Orthorhombic U4Co3PtSn2 from first principles

U4Co3PtSn2 was derived from U2Co2Sn (P4/mbm) by replacing 25% of the Co by Pt in an ordered pattern.

Our DFT code relaxed the cell in PBEsol, with our DFT code's soft PAW datasets, plane waves to 420 eV, Gaussian smearing of 0.1 eV. A copy was also relaxed with the machine-learned potential SevenNet-0.

Computing times, on virtual CPUs of a shared AMD EPYC server
Method | k-points | One run
PBEsol (our DFT code) | 4×4×9 | 1.7 min on 6 CPUs
r2SCAN+SOC (VASP) | 4×4×9 | not given
SevenNet-0 | n/a | under 1 s on 1 CPU
One run is the wall time to compute the 10-atom cell from scratch, at fixed geometry with those k-points, plus any analysis of its bands, orbitals and charges, which differs between methods.

A machine-learned potential finds that this structure, once disturbed, distorts and gains at least 8 meV per atom. In compounds of U, Np and Pu the orbital moment opposes the spin and is usually the larger, so a spin moment doesn't compare with a measured moment. Several 5f metals to which DFT gives moments, such as δ-Pu and UAl2, really have no magnetic order. Spin-orbit coupling is strong in a 5f shell, and a method leaves it out unless its name or settings say otherwise. Spin-orbit coupling splits 5f bands by about 1 eV, so the gaps, masses and densities of states of a method without it are rough. PBEsol: Without a Hubbard U, the 5f levels lie too near the Fermi level, and PBEsol's volumes for magnetic 5f compounds are typically 4 to 5% below the measured ones. The density of states is a broadened average over interpolated bands, and can be 20% or more from the value at the Fermi level itself. Bulk U4Co3PtSn2 was computed with parallel spins. At its relaxed geometry under PBEsol, the lower of two antiparallel starts ends within 15 meV per magnetic atom, so the true order is left open.

Orthorhombic, Amm2 (No. 38), with a = 3.418 Å, b = 10.364 Å, c = 10.380 Å
Pt 2a (0, 0, 0.8728)
Co 4d (0, 0.1350, 0.4952), 2a (0, 0, 0.1406)
Sn 4d (0, 0.2499, 0.2522)
U 4e (1/2, 0.1779, 0.0076), 2b (1/2, 0, 0.3281), 2b (1/2, 0, 0.6486)

At 0 K, SevenNet-0 finds it unstable, with imaginary vibration at the zone centre (down to 48i cm⁻¹).

Formation energy (eV/atom): PBEsol gives −0.219, SevenNet-0 gives −0.329
Spin moment per atom (μB): PBEsol gives 0.37
Volume per atom (Å³): PBEsol gives 18.38, SevenNet-0 gives 19.30
Density of states within 0.4 eV of E_F (states/eV per atom): PBEsol gives 2.12

It has no band gap in PBEsol, and the states at the Fermi level are mainly U f. The hybrid HSEsol in our DFT code has no result, as its electronic state failed the program's own checks. The hybrid HSE06 in our DFT code has no result, as its electronic state failed the program's own checks.